Computed properties of MnPtSb (P42/mmc)

This crystal was modelled from MnPtSb (F-43m) by rearranging the Mn and Sb atoms into a pattern of space group P42/mmc.

PBEsol: plane-wave DFT (VASP), gave the structure
SevenNet-l3i5: machine-learned potential, relaxed for itself
r2SCAN+rVV10: meta-GGA DFT (VASP), at the PBEsol geometry
LDA: plane-wave DFT (Quantum ESPRESSO), at the PBEsol geometry

Computing times, on virtual CPUs of a shared Intel Xeon server
Method | k-points | One run
PBEsol (VASP) | 9×9×6 | not given
LDA (Quantum ESPRESSO) | 9×9×6 | 2.4 min on 6 CPUs
r2SCAN+rVV10 (VASP) | 9×9×6 | not given
SevenNet-l3i5 | n/a | under 1 s on 1 CPU
One run is the wall time to compute the 6-atom cell from scratch, at fixed geometry with those k-points, plus any analysis of its bands, orbitals and charges, which differs between methods.

The formation energy's elemental references include antiferromagnetic fcc Mn. The density of states is a broadened average over interpolated bands, and can be 20% or more from the value at the Fermi level itself. The spins were started parallel, and another order may lie lower. The k-mesh alone can make changes of about 3% in the density of states, so its trend here is hardly resolved.

The crystal is tetragonal (P42/mmc). Its primitive cell in POSCAR format:
MnPtSb
1.0
0 -3.0142 -3.0142
0 -3.0142 3.0142
-6.5498 0 0
Mn Sb Pt
2 2 2
Direct
0 0 0.5
0 0 0
0.5 0.5 0
0.5 0.5 0.5
0.5 0 0.75
0 0.5 0.25

At 0 K, SevenNet-l3i5 finds it unstable, with imaginary vibration in a supercell of 48 atoms (down to 49i cm⁻¹).

Property | Method and value
Formation energy (eV/atom) | PBEsol gives −0.120, SevenNet-l3i5 gives −0.309
Bulk modulus (GPa) | SevenNet-l3i5 gives 129
Density of states within 0.4 eV of E_F (states/eV per atom) | PBEsol gives 0.50, r2SCAN+rVV10 gives 0.40, LDA gives 0.54

A sample of this composition has been made, with a cell that fits F-43m (Singh et al., 2024).